Relaxed structures: LaPtAlSi2

In LaPtAlSi2, every Pt atom was replaced by Cu, Ag or Au. Each began in the structure of LaPtAlSi2, and the atoms and the lattice relaxed within its symmetry.

LaPtAlSi2 (I4mm), relaxed in rVV10 (VASP):
{"group": "I4mm", "cell": {"a": 4.433, "c": 10.008}, "sites": [["Al", "2a", 0, 0, 0.3989], ["La", "2a", 0, 0, 0.0011], ["Pt", "2a", 0, 0, 0.6487], ["Si", "4b", 0, 0.5, 0.2588]]}

LaPtAlSi2 (I4mm), relaxed in r2SCAN+D3(BJ)-ATM (our DFT code):
{"group": "I4mm", "cell": {"a": 4.356, "c": 9.933}, "sites": [["Al", "2a", 0, 0, 0.4009], ["La", "2a", 0, 0, 0.0004], ["Pt", "2a", 0, 0, 0.6492], ["Si", "4b", 0, 0.5, 0.2578]]}

LaPtAlSi2 (I4mm), relaxed in SCAN+rVV10 (VASP):
{"group": "I4mm", "cell": {"a": 4.336, "c": 9.899}, "sites": [["Al", "2a", 0, 0, 0.4015], ["La", "2a", 0, 0, 0.0008], ["Pt", "2a", 0, 0, 0.6498], ["Si", "4b", 0, 0.5, 0.257]]}

LaPtAlSi2 (I4mm), relaxed in HSE06 (our DFT code):
{"group": "I4mm", "cell": {"a": 4.356, "c": 9.967}, "sites": [["Al", "2a", 0, 0, 0.403], ["La", "2a", 0, 0, 0.9994], ["Pt", "2a", 0, 0, 0.6501], ["Si", "4b", 0, 0.5, 0.2568]]}

LaPtAlSi2 (I4mm), relaxed in BLYP (SIESTA):
{"group": "I4mm", "cell": {"a": 4.51, "c": 10.112}, "sites": [["Al", "2a", 0, 0, 0.3987], ["La", "2a", 0, 0, 0.0027], ["Pt", "2a", 0, 0, 0.6485], ["Si", "4b", 0, 0.5, 0.2581]]}

LaCuAlSi2 (I4mm), relaxed in PBEsol (our DFT code):
{"group": "I4mm", "cell": {"a": 4.314, "c": 9.63}, "sites": [["Al", "2a", 0, 0, 0.3974], ["Cu", "2a", 0, 0, 0.6482], ["La", "2a", 0, 0, 0.0083], ["Si", "4b", 0, 0.5, 0.2562]]}

LaCuAlSi2 (I4mm), relaxed in rVV10 (VASP):
{"group": "I4mm", "cell": {"a": 4.39, "c": 9.804}, "sites": [["Al", "2a", 0, 0, 0.3952], ["Cu", "2a", 0, 0, 0.646], ["La", "2a", 0, 0, 0.0096], ["Si", "4b", 0, 0.5, 0.2577]]}

LaCuAlSi2 (I4mm), relaxed in r2SCAN+D3(BJ)-ATM (our DFT code):
{"group": "I4mm", "cell": {"a": 4.328, "c": 9.697}, "sites": [["Al", "2a", 0, 0, 0.3954], ["Cu", "2a", 0, 0, 0.647], ["La", "2a", 0, 0, 0.0095], ["Si", "4b", 0, 0.5, 0.2571]]}

LaCuAlSi2 (I4mm), relaxed in HSE06 (our DFT code):
{"group": "I4mm", "cell": {"a": 4.367, "c": 9.665}, "sites": [["Al", "2a", 0, 0, 0.3936], ["Cu", "2a", 0, 0, 0.6477], ["La", "2a", 0, 0, 0.0096], ["Si", "4b", 0, 0.5, 0.2576]]}

LaCuAlSi2 (I4mm), relaxed in BLYP (SIESTA):
{"group": "I4mm", "cell": {"a": 4.471, "c": 9.975}, "sites": [["Al", "2a", 0, 0, 0.3946], ["Cu", "2a", 0, 0, 0.6438], ["La", "2a", 0, 0, 0.0121], ["Si", "4b", 0, 0.5, 0.2579]]}

LaAgAlSi2 (I4mm), relaxed in PBEsol (our DFT code):
{"group": "I4mm", "cell": {"a": 4.453, "c": 9.847}, "sites": [["Ag", "2a", 0, 0, 0.6421], ["Al", "2a", 0, 0, 0.3883], ["La", "2a", 0, 0, 0.0091], ["Si", "4b", 0, 0.5, 0.2633]]}

LaAgAlSi2 (I4mm), relaxed in rVV10 (VASP):
{"group": "I4mm", "cell": {"a": 4.545, "c": 9.997}, "sites": [["Ag", "2a", 0, 0, 0.6395], ["Al", "2a", 0, 0, 0.3849], ["La", "2a", 0, 0, 0.0113], ["Si", "4b", 0, 0.5, 0.2652]]}

LaAgAlSi2 (I4mm), relaxed in r2SCAN+D3(BJ)-ATM (our DFT code):
{"group": "I4mm", "cell": {"a": 4.471, "c": 9.921}, "sites": [["Ag", "2a", 0, 0, 0.6405], ["Al", "2a", 0, 0, 0.3865], ["La", "2a", 0, 0, 0.0107], ["Si", "4b", 0, 0.5, 0.2642]]}

LaAgAlSi2 (I4mm), relaxed in HSE06 (our DFT code):
{"group": "I4mm", "cell": {"a": 4.499, "c": 9.897}, "sites": [["Ag", "2a", 0, 0, 0.6412], ["Al", "2a", 0, 0, 0.3849], ["La", "2a", 0, 0, 0.011], ["Si", "4b", 0, 0.5, 0.2646]]}

LaAgAlSi2 (I4mm), relaxed in BLYP (SIESTA):
{"group": "I4mm", "cell": {"a": 4.633, "c": 10.212}, "sites": [["Ag", "2a", 0, 0, 0.6367], ["Al", "2a", 0, 0, 0.3843], ["La", "2a", 0, 0, 0.0141], ["Si", "4b", 0, 0.5, 0.2655]]}

LaAuAlSi2 (I4mm), relaxed in PBEsol (our DFT code):
{"group": "I4mm", "cell": {"a": 4.449, "c": 9.801}, "sites": [["Al", "2a", 0, 0, 0.3896], ["Au", "2a", 0, 0, 0.643], ["La", "2a", 0, 0, 0.008], ["Si", "4b", 0, 0.5, 0.2628]]}

LaAuAlSi2 (I4mm), relaxed in rVV10 (VASP):
{"group": "I4mm", "cell": {"a": 4.545, "c": 9.938}, "sites": [["Al", "2a", 0, 0, 0.386], ["Au", "2a", 0, 0, 0.6403], ["La", "2a", 0, 0, 0.0105], ["Si", "4b", 0, 0.5, 0.2647]]}

LaAuAlSi2 (I4mm), relaxed in r2SCAN+D3(BJ)-ATM (our DFT code):
{"group": "I4mm", "cell": {"a": 4.466, "c": 9.847}, "sites": [["Al", "2a", 0, 0, 0.3884], ["Au", "2a", 0, 0, 0.642], ["La", "2a", 0, 0, 0.0092], ["Si", "4b", 0, 0.5, 0.2633]]}

LaAuAlSi2 (I4mm), relaxed in SCAN+rVV10 (VASP):
{"group": "I4mm", "cell": {"a": 4.435, "c": 9.824}, "sites": [["Al", "2a", 0, 0, 0.3902], ["Au", "2a", 0, 0, 0.6436], ["La", "2a", 0, 0, 0.0081], ["Si", "4b", 0, 0.5, 0.2622]]}

LaAuAlSi2 (I4mm), relaxed in HSE06 (our DFT code):
{"group": "I4mm", "cell": {"a": 4.488, "c": 9.815}, "sites": [["Al", "2a", 0, 0, 0.3873], ["Au", "2a", 0, 0, 0.643], ["La", "2a", 0, 0, 0.0095], ["Si", "4b", 0, 0.5, 0.2632]]}

LaAuAlSi2 (I4mm), relaxed in BLYP (SIESTA):
{"group": "I4mm", "cell": {"a": 4.622, "c": 10.154}, "sites": [["Al", "2a", 0, 0, 0.3858], ["Au", "2a", 0, 0, 0.6369], ["La", "2a", 0, 0, 0.0137], ["Si", "4b", 0, 0.5, 0.2649]]}

LaCuAlSi2 (I4mm), held on the lattice of LaPtAlSi2, relaxed in r2SCAN (our DFT code):
{"group": "I4mm", "cell": {"a": 4.379, "c": 9.943}, "sites": [["Al", "2a", 0, 0, 0.3949], ["Cu", "2a", 0, 0, 0.6467], ["La", "2a", 0, 0, 0.01], ["Si", "4b", 0, 0.5, 0.2573]]}

LaCuAlSi2 (I4mm), held on the lattice of LaPtAlSi2, relaxed in PBEsol (our DFT code):
{"group": "I4mm", "cell": {"a": 4.348, "c": 9.881}, "sites": [["Al", "2a", 0, 0, 0.3971], ["Cu", "2a", 0, 0, 0.6474], ["La", "2a", 0, 0, 0.0089], ["Si", "4b", 0, 0.5, 0.2564]]}

LaCuAlSi2 (I4mm), held on the lattice of LaPtAlSi2, relaxed in rVV10 (VASP):
{"group": "I4mm", "cell": {"a": 4.434, "c": 10.007}, "sites": [["Al", "2a", 0, 0, 0.3948], ["Cu", "2a", 0, 0, 0.6454], ["La", "2a", 0, 0, 0.0103], ["Si", "4b", 0, 0.5, 0.2579]]}

LaCuAlSi2 (I4mm), held on the lattice of LaPtAlSi2, relaxed in r2SCAN+D3(BJ)-ATM (our DFT code):
{"group": "I4mm", "cell": {"a": 4.356, "c": 9.933}, "sites": [["Al", "2a", 0, 0, 0.395], ["Cu", "2a", 0, 0, 0.646], ["La", "2a", 0, 0, 0.0103], ["Si", "4b", 0, 0.5, 0.2574]]}

LaCuAlSi2 (I4mm), held on the lattice of LaPtAlSi2, relaxed in HSE06 (our DFT code):
{"group": "I4mm", "cell": {"a": 4.356, "c": 9.965}, "sites": [["Al", "2a", 0, 0, 0.3944], ["Cu", "2a", 0, 0, 0.645], ["La", "2a", 0, 0, 0.0107], ["Si", "4b", 0, 0.5, 0.2581]]}

LaCuAlSi2 (I4mm), held on the lattice of LaPtAlSi2, relaxed in BLYP (SIESTA):
{"group": "I4mm", "cell": {"a": 4.511, "c": 10.111}, "sites": [["Al", "2a", 0, 0, 0.3942], ["Cu", "2a", 0, 0, 0.6434], ["La", "2a", 0, 0, 0.013], ["Si", "4b", 0, 0.5, 0.2578]]}
